Relaxed structures: In2O3

Hydrostatic pressure was applied to In2O3. The atoms and the lattice relaxed at each pressure.

In2O3 (C2/m), at 2 GPa, relaxed in r2SCAN (VASP):
{"group": "C2/m", "cell": {"a": 13.635, "b": 3.299, "c": 8.288, "beta": 101.38}, "sites": [["In", "4i", 0.0302, 0.5, 0.8197], ["In", "4i", 0.1347, 0, 0.4884], ["In", "4i", 0.1917, 0, 0.1397], ["O", "2a", 0, 0, 0], ["O", "4i", 0.0298, 0, 0.6575], ["O", "4i", 0.1267, 0.5, 0.2786], ["O", "4i", 0.1726, 0.5, 0.9663], ["O", "4i", 0.2104, 0.5, 0.6205]]}

In2O3 (C2/m), at 2 GPa, relaxed in PBEsol (VASP):
{"group": "C2/m", "cell": {"a": 13.562, "b": 3.304, "c": 8.295, "beta": 101.43}, "sites": [["In", "4i", 0.0298, 0.5, 0.8194], ["In", "4i", 0.1348, 0, 0.4882], ["In", "4i", 0.1911, 0, 0.1391], ["O", "2a", 0, 0, 0], ["O", "4i", 0.0285, 0, 0.6571], ["O", "4i", 0.1277, 0.5, 0.2773], ["O", "4i", 0.1727, 0.5, 0.9656], ["O", "4i", 0.2102, 0.5, 0.6198]]}

In2O3 (C2/m), at 4 GPa, relaxed in r2SCAN (VASP):
{"group": "C2/m", "cell": {"a": 13.574, "b": 3.288, "c": 8.261, "beta": 101.26}, "sites": [["In", "4i", 0.0304, 0.5, 0.8194], ["In", "4i", 0.1348, 0, 0.4881], ["In", "4i", 0.1915, 0, 0.1396], ["O", "2a", 0, 0, 0], ["O", "4i", 0.0298, 0, 0.6572], ["O", "4i", 0.1268, 0.5, 0.2787], ["O", "4i", 0.1726, 0.5, 0.9661], ["O", "4i", 0.2104, 0.5, 0.6208]]}

In2O3 (C2/m), at 4 GPa, relaxed in PBEsol (VASP):
{"group": "C2/m", "cell": {"a": 13.501, "b": 3.293, "c": 8.264, "beta": 101.3}, "sites": [["In", "4i", 0.0301, 0.5, 0.8191], ["In", "4i", 0.135, 0, 0.4879], ["In", "4i", 0.1908, 0, 0.139], ["O", "2a", 0, 0, 0], ["O", "4i", 0.0287, 0, 0.6568], ["O", "4i", 0.1277, 0.5, 0.2778], ["O", "4i", 0.1728, 0.5, 0.9655], ["O", "4i", 0.2103, 0.5, 0.6203]]}

In2O3 (C2/m), at 8 GPa, relaxed in r2SCAN (VASP):
{"group": "C2/m", "cell": {"a": 13.462, "b": 3.268, "c": 8.213, "beta": 101.06}, "sites": [["In", "4i", 0.0308, 0.5, 0.819], ["In", "4i", 0.135, 0, 0.4876], ["In", "4i", 0.191, 0, 0.1394], ["O", "2a", 0, 0, 0], ["O", "4i", 0.0297, 0, 0.6566], ["O", "4i", 0.127, 0.5, 0.279], ["O", "4i", 0.1727, 0.5, 0.9656], ["O", "4i", 0.2103, 0.5, 0.6215]]}

In2O3 (C2/m), at 8 GPa, relaxed in PBEsol (VASP):
{"group": "C2/m", "cell": {"a": 13.388, "b": 3.272, "c": 8.21, "beta": 101.07}, "sites": [["In", "4i", 0.0305, 0.5, 0.8186], ["In", "4i", 0.1352, 0, 0.4875], ["In", "4i", 0.1903, 0, 0.1389], ["O", "2a", 0, 0, 0], ["O", "4i", 0.0288, 0, 0.6562], ["O", "4i", 0.1278, 0.5, 0.2786], ["O", "4i", 0.1729, 0.5, 0.9653], ["O", "4i", 0.2102, 0.5, 0.6212]]}
